Computed properties of HfMoCSi (R3m)

The starting structure is that of TaC (Fm-3m), with Ta replaced by equal parts of Hf and Mo and half of the C replaced by Si in one ordered arrangement.

Method
Our DFT code relaxed the cell in PBEsol, with our DFT code's soft PAW datasets, plane waves to 420 eV, Gaussian smearing of 0.1 eV. A copy was also relaxed with the machine-learned potential PET-OMat-S and r2SCAN (VASP).

Computing times, on virtual CPUs of a shared Intel Xeon (Granite Rapids) server
Method | k-points | One run
PBEsol (our DFT code) | 13×13×13 | 3.6 min on 1 CPU
r2SCAN (VASP) | 13×13×13 | not given
PET-OMat-S | n/a | under 1 s on 1 CPU
One run is the wall time to compute the 4-atom cell from scratch, at fixed geometry with those k-points, plus any analysis of its bands, orbitals and charges, which differs between methods.

A machine-learned potential finds that this structure, once disturbed, distorts and gains at least 25 meV per atom. The density of states is a broadened average over interpolated bands, and can be 20% or more from the value at the Fermi level itself. The formation energy's elemental references include diamond-cubic C. The Fermi velocity is from interpolated bands, which at times puts it 10 to 20% too low.

Structure
The crystal is trigonal (R3m). Its primitive cell in extended XYZ format, in Å:
4
Lattice="-3.1853 0 0 1.5927 -2.7586 0 1.5927 0.9195 6.3528" pbc="T T T"
C 0 0 4.869
Si 0 -1.839 1.454
Mo 0 -1.839 5.948
Hf 1.593 -0.92 3.612

Properties
Property | Method and value
Formation energy (eV/atom) | PBEsol gives −0.443, PET-OMat-S gives −0.390
Volume per atom (Å³) | PBEsol gives 13.96, PET-OMat-S gives 14.31, r2SCAN gives 14.23
Bulk modulus (GPa) | PET-OMat-S gives 178
Density of states at E_F (states/eV per atom) | PBEsol gives 0.42, r2SCAN gives 0.27
Mean Fermi velocity (10⁵ m/s) | PBEsol gives 3.7, r2SCAN gives 3.6

It has no band gap in PBEsol, and the states at the Fermi level are mainly Mo d and Hf d.

Stability
At 0 K, PET-OMat-S finds it unstable, with imaginary vibration in a supercell of 16 atoms (down to 130i cm⁻¹).